Relaxed structures: AlP

Superlattices of AlP and AlAs were built with (001) interfaces. Each has n planes of P and then n of As, and n was varied. Each stands free: its atoms and lattice relaxed, so the two kinds of layer share one in-plane lattice. The two pure crystals are given unstrained, in the same structure.

AlP (F-43m), relaxed in PW91 (VASP):
{"group": "F-43m", "cell": {"a": 5.504}, "sites": [["Al", "4a", 0, 0, 0], ["P", "4d", 0.25, 0.25, 0.75]]}

AlP (F-43m), relaxed in revTPSS (VASP):
{"group": "F-43m", "cell": {"a": 5.481}, "sites": [["Al", "4a", 0, 0, 0], ["P", "4d", 0.25, 0.25, 0.75]]}

Al2AsP (P-4m2), 1 + 1 superlattice, relaxed in PW91 (VASP):
{"group": "P-4m2", "cell": {"a": 3.97, "c": 5.615}, "sites": [["Al", "2g", 0, 0.5, 0.2591], ["As", "1b", 0.5, 0.5, 0], ["P", "1d", 0, 0, 0.5]]}

Al2AsP (P-4m2), 1 + 1 superlattice, relaxed in revTPSS (VASP):
{"group": "P-4m2", "cell": {"a": 3.947, "c": 5.582}, "sites": [["Al", "2g", 0, 0.5, 0.2585], ["As", "1b", 0.5, 0.5, 0], ["P", "1d", 0, 0, 0.5]]}

Al2AsP (P-4m2), 1 + 1 superlattice, relaxed in LDA (CP2K):
{"group": "P-4m2", "cell": {"a": 3.909, "c": 5.53}, "sites": [["Al", "2g", 0, 0.5, 0.2583], ["As", "1b", 0.5, 0.5, 0], ["P", "1d", 0, 0, 0.5]]}

Al2AsP (P-4m2), 2 + 2 superlattice, relaxed in PW91 (VASP):
{"group": "P-4m2", "cell": {"a": 3.972, "c": 11.224}, "sites": [["Al", "1b", 0.5, 0.5, 0], ["Al", "1c", 0.5, 0.5, 0.5], ["Al", "2e", 0, 0, 0.2595], ["As", "2g", 0, 0.5, 0.8702], ["P", "2g", 0, 0.5, 0.3798]]}

Al2AsP (P-4m2), 3 + 3 superlattice, relaxed in PW91 (VASP):
{"group": "P-4m2", "cell": {"a": 3.972, "c": 16.835}, "sites": [["Al", "2g", 0, 0.5, 0.2596], ["Al", "2g", 0, 0.5, 0.58], ["Al", "2g", 0, 0.5, 0.9134], ["As", "1a", 0, 0, 0], ["As", "2f", 0.5, 0.5, 0.1731], ["P", "1c", 0.5, 0.5, 0.5], ["P", "2e", 0, 0, 0.3398]]}

Al2AsP (P-4m2), 4 + 4 superlattice, relaxed in PW91 (VASP):
{"group": "P-4m2", "cell": {"a": 3.972, "c": 22.447}, "sites": [["Al", "1a", 0, 0, 0], ["Al", "1d", 0, 0, 0.5], ["Al", "2e", 0, 0, 0.2597], ["Al", "2f", 0.5, 0.5, 0.1299], ["Al", "2f", 0.5, 0.5, 0.3799], ["As", "2g", 0, 0.5, 0.065], ["As", "2g", 0, 0.5, 0.8052], ["P", "2g", 0, 0.5, 0.3198], ["P", "2g", 0, 0.5, 0.56]]}

AlAs (F-43m), relaxed in PW91 (VASP):
{"group": "F-43m", "cell": {"a": 5.73}, "sites": [["Al", "4a", 0, 0, 0], ["As", "4d", 0.25, 0.25, 0.75]]}

AlAs (F-43m), relaxed in revTPSS (VASP):
{"group": "F-43m", "cell": {"a": 5.686}, "sites": [["Al", "4a", 0, 0, 0], ["As", "4d", 0.25, 0.25, 0.75]]}
